Relaxed structures: Cd4HgZnTe6

In Cd4HgZnTe6, one Te atom in 12 (next to 4 Cd) was replaced by As or Bi. All runs used one cell of 24 atoms, in which the atoms and the lattice relaxed.

Cd4HgZnTe6 (R3), relaxed in r2SCAN:
{"group": "R3", "cell": {"a": 7.926, "c": 22.56}, "sites": [["Cd", "3a", 0, 0, 0.9971], ["Cd", "9b", 0.0012, 0.3395, 0.8328], ["Hg", "3a", 0, 0, 0.6704], ["Te", "3a", 0, 0, 0.2145], ["Te", "3a", 0, 0, 0.5439], ["Te", "3a", 0, 0, 0.8718], ["Te", "9b", 0.0187, 0.3475, 0.0402], ["Zn", "3a", 0, 0, 0.3333]]}

Cd4HgZnTe6 (R3), relaxed in PBEsol:
{"group": "R3", "cell": {"a": 7.847, "c": 22.331}, "sites": [["Cd", "3a", 0, 0, 0.0028], ["Cd", "9b", 0.0061, 0.3347, 0.5006], ["Hg", "3a", 0, 0, 0.3297], ["Te", "3a", 0, 0, 0.1282], ["Te", "3a", 0, 0, 0.4561], ["Te", "3a", 0, 0, 0.7856], ["Te", "9b", 0.0044, 0.3197, 0.6265], ["Zn", "3a", 0, 0, 0.6666]]}

Cd4HgZnTe6 (R3), relaxed in r2SCAN+D4:
{"group": "R3", "cell": {"a": 7.889, "c": 22.47}, "sites": [["Cd", "3a", 0, 0, 0.0032], ["Cd", "9b", 0.0065, 0.3345, 0.5006], ["Hg", "3a", 0, 0, 0.3292], ["Te", "3a", 0, 0, 0.1284], ["Te", "3a", 0, 0, 0.4558], ["Te", "3a", 0, 0, 0.7854], ["Te", "9b", 0.0049, 0.3193, 0.6265], ["Zn", "3a", 0, 0, 0.6668]]}

As substituting for Te (next to 4 Cd) in Cd4HgZnTe6 (R3), 1 in 12, relaxed in r2SCAN:
24
Lattice="-7.8459 0 0 3.923 -6.7947 0 3.923 -2.2649 15.0379" pbc="T T T"
Zn 0 -4.53 0.038
Cd 3.923 -6.795 0.291
Te 0 -4.53 2.702
Te -3.923 -2.265 2.809
As 3.923 -6.795 2.872
Cd -1.465 -6.784 3.681
Cd 2.684 -4.671 3.681
Cd -1.22 -2.134 3.681
Te -1.219 -6.893 6.56
Te 2.656 -4.404 6.56
Te -1.437 -2.292 6.56
Hg 3.923 -6.795 7.42
Zn -3.923 -2.265 7.501
Cd 0 -4.53 7.555
Te -3.923 -2.265 10.18
Te 3.923 -6.795 10.276
Te 0 -4.53 10.386
Cd -1.32 -6.839 11.33
Cd 2.66 -4.519 11.33
Cd -1.339 -2.232 11.33
Te -1.422 -6.845 14.15
Te 2.716 -4.604 14.15
Te -1.294 -2.14 14.15
Hg 0 -4.53 15.02

As substituting for Te (next to 4 Cd) in Cd4HgZnTe6 (R3), 1 in 12, relaxed in PBEsol:
24
Lattice="-7.7658 0 0 3.8829 -6.7254 0 3.8829 -2.2418 14.8892" pbc="T T T"
Zn 0 -4.484 0.039
Cd 3.883 -6.725 0.282
Te 0 -4.484 2.68
As 3.883 -6.725 2.845
Te -3.883 -2.242 2.785
Cd -1.443 -6.714 3.647
Cd 2.653 -4.618 3.647
Cd -1.21 -2.119 3.647
Te -1.208 -6.82 6.49
Te 2.628 -4.362 6.49
Te -1.419 -2.269 6.49
Hg 3.883 -6.725 7.348
Zn -3.883 -2.242 7.428
Cd 0 -4.484 7.478
Te -3.883 -2.242 10.082
Te 3.883 -6.725 10.172
Te 0 -4.484 10.28
Cd -1.306 -6.768 11.22
Cd 2.631 -4.473 11.22
Cd -1.325 -2.21 11.22
Te -1.403 -6.776 14.01
Te 2.687 -4.553 14.01
Te -1.284 -2.122 14.01
Hg 0 -4.484 14.874

As substituting for Te (next to 4 Cd) in Cd4HgZnTe6 (R3), 1 in 12, relaxed in r2SCAN+D4:
24
Lattice="-7.8091 0 0 3.9046 -6.7629 0 3.9046 -2.2543 14.9778" pbc="T T T"
Zn 0 -4.509 0.04
Cd 3.905 -6.763 0.291
Te 0 -4.509 2.691
Te -3.905 -2.254 2.795
As 3.905 -6.763 2.862
Cd -1.455 -6.752 3.673
Cd 2.67 -4.647 3.673
Cd -1.215 -2.127 3.673
Te -1.211 -6.86 6.531
Te 2.641 -4.382 6.531
Te -1.431 -2.285 6.531
Hg 3.905 -6.763 7.385
Cd 0 -4.509 7.532
Zn -3.905 -2.254 7.47
Te -3.905 -2.254 10.134
Te 3.905 -6.763 10.229
Te 0 -4.509 10.348
Cd -1.315 -6.809 11.285
Cd 2.65 -4.497 11.285
Cd -1.335 -2.219 11.285
Te -1.416 -6.816 14.093
Te 2.707 -4.581 14.093
Te -1.29 -2.128 14.093
Hg 0 -4.509 14.954

As substituting for Te (next to 4 Cd) in Cd4HgZnTe6 (R3), 1 in 12, relaxed in HSE06:
24
Lattice="-7.8576 0 0 3.9288 -6.8049 0 3.9288 -2.2683 15.0585" pbc="T T T"
Zn 0 -4.537 0.033
Cd 3.929 -6.805 0.253
Te 0 -4.537 2.716
As 3.929 -6.805 2.842
Te -3.929 -2.268 2.802
Cd -1.469 -6.798 3.713
Cd 2.693 -4.678 3.713
Cd -1.224 -2.134 3.713
Te -1.239 -6.898 6.572
Te 2.664 -4.429 6.572
Te -1.425 -2.283 6.572
Hg 3.929 -6.805 7.472
Zn -3.929 -2.268 7.513
Cd 0 -4.537 7.555
Te -3.929 -2.268 10.205
Te 3.929 -6.805 10.308
Te 0 -4.537 10.387
Cd -1.316 -6.842 11.332
Cd 2.655 -4.523 11.332
Cd -1.339 -2.244 11.332
Te -1.415 -6.844 14.164
Te 2.705 -4.608 14.164
Te -1.291 -2.158 14.164
Hg 0 -4.537 15.034

Bi substituting for Te (next to 4 Cd) in Cd4HgZnTe6 (R3), 1 in 12, spin-polarized, relaxed in r2SCAN:
24
Lattice="-7.9046 0 0 3.9523 -6.8455 0 3.9523 -2.2818 15.1866" pbc="T T T"
Cd 3.952 -6.846 0.049
Te 0 -4.564 2.699
Te -3.952 -2.282 2.77
Bi 3.952 -6.846 2.868
Cd -1.275 -6.843 3.856
Cd 2.611 -4.529 3.856
Cd -1.336 -2.32 3.856
Te -1.205 -6.947 6.697
Te 2.666 -4.416 6.697
Te -1.461 -2.329 6.697
Hg 3.952 -6.846 7.476
Cd 0 -4.564 7.694
Zn -3.952 -2.282 7.658
Te 3.952 -6.846 10.341
Te -3.952 -2.282 10.328
Te 0 -4.564 10.512
Cd -1.353 -6.878 11.4
Cd 2.68 -4.578 11.4
Cd -1.327 -2.235 11.4
Te -1.457 -6.865 14.238
Te 2.722 -4.675 14.238
Te -1.265 -2.151 14.238
Hg 0 -4.564 15.074
Zn 3.952 -6.846 15.179

Bi substituting for Te (next to 4 Cd) in Cd4HgZnTe6 (R3), 1 in 12, spin-polarized, relaxed in PBEsol:
24
Lattice="-7.8319 0 0 3.916 -6.7827 0 3.916 -2.2609 15.0099" pbc="T T T"
Cd 3.916 -6.783 0.041
Te 0 -4.522 2.67
Te -3.916 -2.261 2.746
Bi 3.916 -6.783 2.842
Cd -1.261 -6.776 3.802
Cd 2.583 -4.487 3.802
Cd -1.322 -2.302 3.802
Te -1.198 -6.881 6.616
Te 2.642 -4.38 6.616
Te -1.444 -2.305 6.616
Hg 3.916 -6.783 7.39
Cd 0 -4.522 7.593
Zn -3.916 -2.261 7.565
Te 3.916 -6.783 10.224
Te -3.916 -2.261 10.214
Te 0 -4.522 10.387
Cd -1.338 -6.812 11.269
Cd 2.653 -4.535 11.269
Cd -1.315 -2.218 11.269
Te -1.438 -6.801 14.075
Te 2.693 -4.627 14.075
Te -1.255 -2.137 14.075
Hg 0 -4.522 14.919
Zn 3.916 -6.783 15.005

Bi substituting for Te (next to 4 Cd) in Cd4HgZnTe6 (R3), 1 in 12, spin-polarized, relaxed in r2SCAN+D4:
24
Lattice="-7.8683 0 0 3.9341 -6.8141 0 3.9341 -2.2714 15.124" pbc="T T T"
Cd 3.934 -6.814 0.053
Te 0 -4.543 2.686
Te -3.934 -2.271 2.755
Bi 3.934 -6.814 2.862
Cd -1.267 -6.811 3.84
Cd 2.598 -4.506 3.84
Cd -1.331 -2.311 3.84
Te -1.196 -6.914 6.668
Te 2.652 -4.393 6.668
Te -1.456 -2.321 6.668
Hg 3.934 -6.814 7.434
Zn -3.934 -2.271 7.627
Cd 0 -4.543 7.668
Te 3.934 -6.814 10.29
Te -3.934 -2.271 10.284
Te 0 -4.543 10.474
Cd -1.349 -6.848 11.355
Cd 2.671 -4.558 11.355
Cd -1.322 -2.222 11.355
Te -1.451 -6.837 14.18
Te 2.712 -4.653 14.18
Te -1.261 -2.139 14.18
Hg 0 -4.543 15.008
Zn 3.934 -6.814 15.122
